V3InO7 (P21/m)

The starting structure is that of PbTi3O7 (P21/m), with Ti replaced by V, and Pb replaced by In.

Method
VASP relaxed the atoms and the lattice in PBE+U, with PBE PAW potentials (O, V_pv, In_d), a 520 eV cutoff, Gaussian smearing of 0.05 eV, U = 3.25 eV on V d and 4×6×2 k-points along the computed cell's own vectors. r2SCAN was run once at that geometry, with no U, from the same starting spins. The spins are collinear and spin–orbit coupling is left out, so no moment has an orbital part. An atom's moment is the part within a sphere round it, so the atoms' moments needn't add up to the cell's. In a test, such moments on V to Ni lay typically 0.2 to 0.4 μB from measured ordered moments. In a test, a search of spin orders like the one below ended with antiparallel spins for three in four known antiferromagnets, and with parallel ones for seven in eight ferromagnets.

Computing times, on virtual CPUs of a shared Intel Xeon server
Method | k-points | Work | Runs | Total CPU time
PBE+U (VASP) | 4×6×2 | 1 cell of 22 atoms, relaxed | 6 | 5.6 h
r2SCAN (VASP) | 4×6×2 | 1 cell of 22 atoms, fixed geometry | 1 | 1.8 h
A total includes any relaxation, mostly from another method's geometry, and further runs for band edges, spin states, other properties or references, whose cells and meshes can differ.

The PBE+U formation energy is against the pure elements, each relaxed by the same method but with no U on V. It includes the fitted corrections of Wang et al. (2021) that the Materials Project uses: −0.687 eV for each O and −1.700 eV for each V. In a test on known compounds, such values lay typically 0.05 eV per atom from measured enthalpies, and over 0.18 in one case of ten. It doesn't show whether the crystal is stable against other compounds.

Results
Net spin moment of the 22-atom cell: PBE+U gives 8.00 μB, r2SCAN gives 8.00 μB
Formation energy: PBE+U gives −2.302 eV/atom
Volume: PBE+U gives 12.29 Å³ per atom

In PBE+U the state given has parallel spins, and a gap at the computed k-points. Its spins started with sizes of 3 μB on V. The crystal was first relaxed from a start with parallel spins, and two other patterns of signs were then tried at that geometry. The first state is the one given. The nearest other had antiparallel spins that cancel, and lay 14 meV per atom of V above it. An order that wasn't tried may lie lower. The relaxation kept the symmetry of the atoms and their starting spins. Any distortions of under 0.02 Å were then averaged out.

Structure
The crystal is monoclinic (P21/m). Its 22-atom cell in extended XYZ format, in Å:
22
Lattice="6.4588 0 0.1454 0 3.6819 0 -1.2583 0 11.3455" pbc="T T T"
O 3.411 2.761 0.926
O 1.789 0.92 10.565
O 4.383 2.761 4.441
O 0.817 0.92 7.05
O 1.725 2.761 5.556
O 3.475 0.92 5.935
O 4.421 2.761 10.57
O 0.779 0.92 0.921
O 5.342 2.761 7.18
O -0.142 0.92 4.311
O 2.666 2.761 8.097
O 2.534 0.92 3.394
O 0.385 2.761 9.307
O 4.815 0.92 2.184
V 2.392 2.761 10.129
V 2.808 0.92 1.362
V 3.806 2.761 6.481
V 1.395 0.92 5.01
V 0.879 2.761 7.436
V 4.321 0.92 4.055
In 5.74 2.761 1.373
In -0.539 0.92 10.118

Spin moments in μB, in the same order of atoms:
PBE+U: −0.04 −0.04 −0.06 −0.06 0.00 0.00 0.00 0.00 −0.10 −0.10 −0.04 −0.04 −0.01 −0.01 1.88 1.88 1.08 1.08 1.08 1.08 0.04 0.04
r2SCAN: −0.06 −0.06 −0.08 −0.08 0.00 0.00 0.00 0.00 −0.13 −0.13 −0.06 −0.06 0.00 0.00 1.77 1.77 1.03 1.03 1.22 1.22 0.05 0.05